Computed properties of AlGa3Sb3As (Cm)

This crystal was modelled from In4P3As (Cm; itself made from InP by substitution) by replacing In by Ga, then replacing 25% of the Ga by Al in an ordered pattern, then replacing P by Sb.

The geometry is from r2SCAN (our DFT code, 500 eV cutoff) under symmetry constraints. Single-point runs followed with the hybrid HSE06+D4 (our DFT code). Values from PBEsol (our DFT code) follow a separate relaxation.

Computing times, on virtual CPUs of a shared Intel Xeon (Granite Rapids) server
Method | k-points | One run
r2SCAN (our DFT code) | 7×7×4 | 4.6 min on 2 CPUs
r2SCAN (VASP) | 7×7×4 | not given
PBEsol (our DFT code) | 7×7×4 | 3.8 min on 1 CPU
r2SCAN+D3(BJ)+SOC (our DFT code) | 7×7×4 | 7.9 min on 4 CPUs
HSE06+D4 (our DFT code) | 4×4×2 | 71 s on 12 CPUs
One run is the wall time to compute the 8-atom cell from scratch, at fixed geometry with those k-points, plus any analysis of its bands, orbitals and charges, which differs between methods.

The hardness isn't simulated, but is estimated as 0.151 times the shear modulus, by Teter's empirical rule. In tests on known covalent crystals, that was typically within 20% of the measured hardness, and at times 50% off. It leaves out the hardening of real samples by alloying, dopants and other defects.

The crystal is monoclinic (Cm). Its primitive cell in POSCAR format:
AlGa3Sb3As
1.0
7.063 -2.1345 -0.0055
7.063 2.1345 -0.0055
-1.2898 0 7.2695
Sb As Al Ga
3 1 1 3
Direct
0.6861 0.6861 0.5625
0.9361 0.9361 0.3062
0.4385 0.4385 0.8177
0.1889 0.1889 0.0632
0.0113 0.0113 0.0015
0.4961 0.4961 0.4997
0.2474 0.2474 0.7633
0.7456 0.7456 0.2358

At 0 K, PBEsol finds no imaginary vibration at the zone centre.

Property | Method and value
Band gap (eV) | r2SCAN gives 0.13, HSE06+D4 gives 0.49, PBEsol gives 0.00
Formation energy (eV/atom) | r2SCAN gives −0.283, PBEsol gives −0.156
Volume per atom (Å³) | r2SCAN gives 27.40, PBEsol gives 27.16
Bulk modulus (GPa) | PBEsol gives 55
Vickers hardness estimate (GPa) | PBEsol gives 4.8
Shear modulus (GPa) | PBEsol gives 32

The r2SCAN gap is so narrow that the bands may be crossed or inverted.